Relaxed structures: Ga8Te3Se5

One point defect at a time was put into Ga8Te3Se5: Se vacancy (site 3 of 5); Cu interstitial. The perfect cell has 32 atoms. Its lattice was held, and the atoms relaxed.

Ga8Te3Se5 (Cm), relaxed in rVV10:
{"group": "Cm", "cell": {"a": 16.43, "b": 3.984, "c": 13.75, "beta": 97.82}, "sites": [["Ga", "2a", 0.0773, 0.5, 0.7639], ["Ga", "2a", 0.0776, 0, 0.5121], ["Ga", "2a", 0.0797, 0, 0.0139], ["Ga", "2a", 0.0813, 0.5, 0.2604], ["Ga", "2a", 0.4251, 0, 0.7409], ["Ga", "2a", 0.4256, 0.5, 0.4859], ["Ga", "2a", 0.4277, 0.5, 0.9937], ["Ga", "2a", 0.4286, 0, 0.2324], ["Se", "2a", 0.1457, 0, 0.6908], ["Se", "2a", 0.1469, 0.5, 0.4402], ["Se", "2a", 0.148, 0.5, 0.9412], ["Se", "2a", 0.1518, 0, 0.1902], ["Se", "2a", 0.358, 0.5, 0.1438], ["Te", "2a", 0.343, 0.5, 0.6413], ["Te", "2a", 0.3434, 0, 0.8975], ["Te", "2a", 0.344, 0, 0.3856]]}

A neutral Se vacancy (site 3 of 5) in Ga8Te3Se5 (Cm), 32-atom cell, relaxed in r2SCAN+D3(BJ):
31
Lattice="0 -7.7702 0 8.2817 -1.9426 -0.0748 -1.6418 3.8851 13.3125" pbc="T T T"
Ga 1.121 -7.803 0.037
Ga 1.132 -3.899 0.068
Se 5.793 -7.815 0.723
Se 5.773 -3.893 0.753
Te 2.33 -5.862 1.316
Te 2.333 -1.952 1.338
Ga 6.623 -7.759 3.102
Ga 6.605 -3.726 3.125
Ga 0.756 -5.807 3.419
Ga 0.745 -1.882 3.429
Se 5.433 -5.744 4.096
Se 5.444 -1.807 4.273
Te 1.931 -3.845 4.7
Te 1.89 0.037 4.782
Ga 6.44 -5.404 6.285
Ga 0.499 -3.904 6.882
Ga 6.112 -1.601 6.919
Ga 0.278 0.019 6.871
Se 4.985 -3.856 7.425
Te 1.62 -5.851 8.156
Te 1.555 -1.903 8.174
Ga 5.792 -0.31 9.414
Ga 5.759 -4.027 9.797
Ga -0.117 1.853 10.145
Ga -0.109 -2.01 10.204
Se 4.592 1.721 10.588
Se 4.53 -2.062 10.713
Se 0.851 -3.975 11.344
Se 0.87 -0.064 11.372
Ga 5.35 1.865 12.989
Ga 5.357 -1.975 13.071

A neutral Se vacancy (site 3 of 5) in Ga8Te3Se5 (Cm), 32-atom cell, relaxed in rVV10:
31
Lattice="0 -7.9678 0 8.214 -1.9919 -0.1117 -1.6848 3.9839 13.6468" pbc="T T T"
Ga 1.162 -8.003 0.042
Ga 1.168 -4.003 0.071
Se 5.683 -8.007 0.703
Se 5.669 -3.994 0.729
Te 2.382 -6.012 1.353
Te 2.384 -2.008 1.37
Ga 6.514 -7.961 3.146
Ga 6.503 -3.827 3.167
Ga 0.768 -5.963 3.504
Ga 0.765 -1.929 3.513
Se 5.307 -5.895 4.166
Se 5.298 -1.864 4.31
Te 1.957 -3.948 4.813
Te 1.927 0.034 4.901
Ga 6.323 -5.583 6.43
Ga 5.938 -1.585 7.04
Ga 0.229 0.006 7.01
Ga 0.516 -4.028 7.056
Se 4.847 -3.961 7.576
Te 1.648 -6.031 8.345
Te 1.551 -1.954 8.363
Ga 5.661 -0.268 9.675
Ga 5.621 -4.117 10.005
Ga -0.099 1.903 10.393
Ga -0.128 -2.064 10.454
Se 4.427 -6.176 10.852
Se 4.372 -2.101 10.957
Se 0.871 -4.07 11.626
Se 0.881 -0.071 11.652
Ga 5.228 1.921 13.298
Ga 5.233 -2.025 13.365

A neutral Cu interstitial in Ga8Te3Se5 (Cm), 32-atom cell, relaxed in r2SCAN+D3(BJ):
33
Lattice="0 -7.7702 0 8.2817 -1.9426 -0.0748 -1.6418 3.8851 13.3125" pbc="T T T"
Ga 1.142 -7.783 0.101
Ga 1.127 -3.869 0.066
Se 5.769 -7.762 0.712
Se 5.764 -3.889 0.713
Te 2.364 -5.815 1.299
Te 2.375 -1.95 1.323
Ga 6.627 -7.763 3.06
Ga 6.627 -3.888 3.058
Ga 0.762 -5.828 3.398
Ga 0.761 -1.944 3.405
Se 5.395 -5.825 4.036
Se 5.397 -1.941 4.019
Te 1.923 -3.887 4.72
Te 1.927 0.001 4.715
Ga 6.171 -5.809 6.404
Ga 6.168 -1.954 6.385
Ga 0.301 -3.837 6.793
Ga 0.301 -0.047 6.783
Se 4.886 -3.877 7.315
Se 4.917 -0.002 7.334
Te 1.459 -5.827 8.08
Te 1.525 -1.939 8.12
Ga 5.737 -3.792 9.657
Ga 5.638 -0.08 9.688
Ga -0.257 1.901 10.117
Ga -0.13 -1.913 10.15
Se 4.608 -5.809 10.732
Se 4.416 -1.956 10.708
Cu 2.286 1.986 10.677
Se 0.774 -3.929 11.314
Se 0.864 0.038 11.342
Ga 5.349 -1.94 13.029
Ga 5.368 1.944 13.138

A neutral Cu interstitial in Ga8Te3Se5 (Cm), 32-atom cell, relaxed in rVV10:
33
Lattice="0 -7.9678 0 8.214 -1.9919 -0.1117 -1.6848 3.9839 13.6468" pbc="T T T"
Ga 1.179 -7.981 0.135
Ga 1.152 -3.971 0.068
Se 5.642 -7.957 0.701
Se 5.646 -3.992 0.704
Te 2.417 -5.957 1.339
Te 2.426 -2.009 1.357
Ga 6.517 -7.955 3.109
Ga 6.523 -3.991 3.108
Ga 0.771 -5.974 3.481
Ga 0.775 -2 3.49
Se 5.261 -5.972 4.11
Se 5.265 -1.994 4.084
Te 1.949 -3.989 4.838
Te 1.96 0.001 4.816
Ga 6.053 -5.954 6.537
Ga 6.049 -2 6.507
Ga 0.302 -0.049 6.931
Ga 0.299 -3.942 6.96
Se 4.746 -3.974 7.471
Se 4.767 -0.003 7.477
Te 1.48 -5.983 8.263
Te 1.565 -1.987 8.288
Ga 5.623 -3.862 9.866
Ga 5.485 -0.105 9.89
Ga -0.294 1.915 10.343
Ga -0.12 -1.938 10.356
Se 4.239 -2.011 10.948
Cu 2.236 2.076 10.937
Se 4.572 -5.956 10.998
Se 0.72 -4.017 11.59
Se 0.888 0.023 11.635
Ga 5.211 -1.989 13.326
Ga 5.249 1.997 13.492
